Relaxed structures: NbPdSi

The amount of Ni in NbPdSi was varied, by putting it in place of one Pd atom in cells of 24 and 12 atoms. In each cell the atoms and the lattice relaxed.

Ni substituting for Pd in NbPdSi (Pnma), 12.5% Ni, relaxed in PBEsol (VASP):
24
Lattice="-6.3757 3.7361 -0.0132 6.3757 3.7361 0.0132 -0.0155 -3.7361 -7.3658" pbc="T T T"
Pd 0.925 -0.941 -6.905
Pd 0.925 2.809 -6.905
Si -1.474 -0.987 -6.458
Si -1.474 2.855 -6.458
Nb -3.368 0.934 -6.157
Nb 3.024 0.934 -6.159
Nb -0.198 0.934 -4.901
Nb -0.191 4.67 -4.928
Si 1.693 -0.931 -4.629
Si 1.693 2.799 -4.629
Pd -2.245 2.784 -4.152
Pd 4.131 2.82 -4.139
Pd -4.144 0.934 -3.237
Pd 2.246 0.934 -3.219
Si -1.7 0.934 -2.653
Si -1.708 4.67 -2.743
Nb 0.159 -0.911 -2.438
Nb 0.159 2.779 -2.438
Nb -3.006 2.781 -1.22
Nb 3.369 2.823 -1.207
Si 1.465 4.67 -0.952
Si 1.436 0.934 -0.944
Ni -0.945 0.934 -0.46
Pd -0.958 4.67 -0.459

Ni substituting for Pd in NbPdSi (Pnma), 25% Ni, relaxed in PBEsol (VASP):
12
Lattice="0 -3.7176 0 -6.3554 0 -0.0288 -0.0337 0 -7.3288" pbc="T T T"
Pd -5.444 -0.929 -6.891
Si -1.461 -0.929 -6.474
Nb -3.337 -2.788 -6.155
Nb -0.217 -2.788 -4.905
Si -4.683 -0.929 -4.625
Pd -2.244 -0.929 -4.141
Pd -4.132 -2.788 -3.229
Si -1.701 -2.788 -2.655
Nb -6.218 -0.929 -2.426
Nb -2.996 -0.929 -1.218
Si -4.944 -2.788 -0.963
Ni -0.957 -2.788 -0.464
